Relaxed structures: TiCu2Al

In TiCu2Al, one Cu atom in 16 was replaced by Nb, Ta or Re. All runs used one cell of 32 atoms, in which the atoms and the lattice relaxed.

Nb substituting for Cu in TiCu2Al (Fm-3m), 1 in 16, relaxed in r2SCAN:
{"group": "F-43m", "cell": {"a": 12.048}, "sites": [["Al", "16e", 0.1242, 0.1242, 0.3758], ["Al", "16e", 0.1275, 0.1275, 0.8725], ["Cu", "4b", 0, 0, 0.5], ["Cu", "4c", 0.25, 0.25, 0.25], ["Cu", "4d", 0.25, 0.25, 0.75], ["Cu", "24f", 0, 0, 0.2468], ["Cu", "24g", 0.0014, 0.25, 0.75], ["Nb", "4a", 0, 0, 0], ["Ti", "16e", 0.1245, 0.1245, 0.6245], ["Ti", "16e", 0.128, 0.128, 0.128]]}

Nb substituting for Cu in TiCu2Al (Fm-3m), 1 in 16, relaxed in PBEsol:
{"group": "F-43m", "cell": {"a": 11.996}, "sites": [["Al", "16e", 0.1243, 0.1243, 0.3757], ["Al", "16e", 0.1277, 0.1277, 0.8723], ["Cu", "4b", 0, 0, 0.5], ["Cu", "4c", 0.25, 0.25, 0.25], ["Cu", "4d", 0.25, 0.25, 0.75], ["Cu", "24f", 0, 0, 0.2465], ["Cu", "24g", 0.0013, 0.25, 0.75], ["Nb", "4a", 0, 0, 0], ["Ti", "16e", 0.1244, 0.1244, 0.6244], ["Ti", "16e", 0.1277, 0.1277, 0.1277]]}

Nb substituting for Cu in TiCu2Al (Fm-3m), 1 in 16, relaxed in r2SCAN+D3(BJ):
{"group": "F-43m", "cell": {"a": 11.963}, "sites": [["Al", "16e", 0.1242, 0.1242, 0.3758], ["Al", "16e", 0.1276, 0.1276, 0.8724], ["Cu", "4b", 0, 0, 0.5], ["Cu", "4c", 0.25, 0.25, 0.25], ["Cu", "4d", 0.25, 0.25, 0.75], ["Cu", "24f", 0, 0, 0.2471], ["Cu", "24g", 0.0013, 0.25, 0.75], ["Nb", "4a", 0, 0, 0], ["Ti", "16e", 0.1245, 0.1245, 0.6245], ["Ti", "16e", 0.128, 0.128, 0.128]]}

Ta substituting for Cu in TiCu2Al (Fm-3m), 1 in 16, relaxed in r2SCAN:
{"group": "F-43m", "cell": {"a": 12.049}, "sites": [["Al", "16e", 0.1241, 0.1241, 0.3759], ["Al", "16e", 0.1276, 0.1276, 0.8724], ["Cu", "4b", 0, 0, 0.5], ["Cu", "4c", 0.25, 0.25, 0.25], ["Cu", "4d", 0.25, 0.25, 0.75], ["Cu", "24f", 0, 0, 0.2462], ["Cu", "24g", 0.0016, 0.25, 0.75], ["Ta", "4a", 0, 0, 0], ["Ti", "16e", 0.1243, 0.1243, 0.6243], ["Ti", "16e", 0.1282, 0.1282, 0.1282]]}

Ta substituting for Cu in TiCu2Al (Fm-3m), 1 in 16, relaxed in PBEsol:
{"group": "F-43m", "cell": {"a": 11.998}, "sites": [["Al", "16e", 0.1242, 0.1242, 0.3758], ["Al", "16e", 0.1278, 0.1278, 0.8722], ["Cu", "4b", 0, 0, 0.5], ["Cu", "4c", 0.25, 0.25, 0.25], ["Cu", "4d", 0.25, 0.25, 0.75], ["Cu", "24f", 0, 0, 0.246], ["Cu", "24g", 0.0014, 0.25, 0.75], ["Ta", "4a", 0, 0, 0], ["Ti", "16e", 0.1243, 0.1243, 0.6243], ["Ti", "16e", 0.128, 0.128, 0.128]]}

Ta substituting for Cu in TiCu2Al (Fm-3m), 1 in 16, relaxed in r2SCAN+D3(BJ):
{"group": "F-43m", "cell": {"a": 11.965}, "sites": [["Al", "16e", 0.1241, 0.1241, 0.3759], ["Al", "16e", 0.1277, 0.1277, 0.8723], ["Cu", "4b", 0, 0, 0.5], ["Cu", "4c", 0.25, 0.25, 0.25], ["Cu", "4d", 0.25, 0.25, 0.75], ["Cu", "24f", 0, 0, 0.2465], ["Cu", "24g", 0.0015, 0.25, 0.75], ["Ta", "4a", 0, 0, 0], ["Ti", "16e", 0.1243, 0.1243, 0.6243], ["Ti", "16e", 0.1283, 0.1283, 0.1283]]}

Re substituting for Cu in TiCu2Al (Fm-3m), 1 in 16, relaxed in r2SCAN:
{"group": "F-43m", "cell": {"a": 11.996}, "sites": [["Al", "16e", 0.1248, 0.1248, 0.3752], ["Al", "16e", 0.1262, 0.1262, 0.8738], ["Cu", "4b", 0, 0, 0.5], ["Cu", "4c", 0.25, 0.25, 0.25], ["Cu", "4d", 0.25, 0.25, 0.75], ["Cu", "24f", 0, 0, 0.2456], ["Cu", "24g", 0.0016, 0.25, 0.75], ["Re", "4a", 0, 0, 0], ["Ti", "16e", 0.1238, 0.1238, 0.6238], ["Ti", "16e", 0.1259, 0.1259, 0.1259]]}

Re substituting for Cu in TiCu2Al (Fm-3m), 1 in 16, relaxed in PBEsol:
{"group": "F-43m", "cell": {"a": 11.948}, "sites": [["Al", "16e", 0.1248, 0.1248, 0.3752], ["Al", "16e", 0.1263, 0.1263, 0.8737], ["Cu", "4b", 0, 0, 0.5], ["Cu", "4c", 0.25, 0.25, 0.25], ["Cu", "4d", 0.25, 0.25, 0.75], ["Cu", "24f", 0, 0, 0.2453], ["Cu", "24g", 0.0016, 0.25, 0.75], ["Re", "4a", 0, 0, 0], ["Ti", "16e", 0.1237, 0.1237, 0.6237], ["Ti", "16e", 0.126, 0.126, 0.126]]}

Re substituting for Cu in TiCu2Al (Fm-3m), 1 in 16, relaxed in r2SCAN+D3(BJ):
{"group": "F-43m", "cell": {"a": 11.915}, "sites": [["Al", "16e", 0.1248, 0.1248, 0.3752], ["Al", "16e", 0.1263, 0.1263, 0.8737], ["Cu", "4b", 0, 0, 0.5], ["Cu", "4c", 0.25, 0.25, 0.25], ["Cu", "4d", 0.25, 0.25, 0.75], ["Cu", "24f", 0, 0, 0.2457], ["Cu", "24g", 0.0016, 0.25, 0.75], ["Re", "4a", 0, 0, 0], ["Ti", "16e", 0.1238, 0.1238, 0.6238], ["Ti", "16e", 0.1262, 0.1262, 0.1262]]}
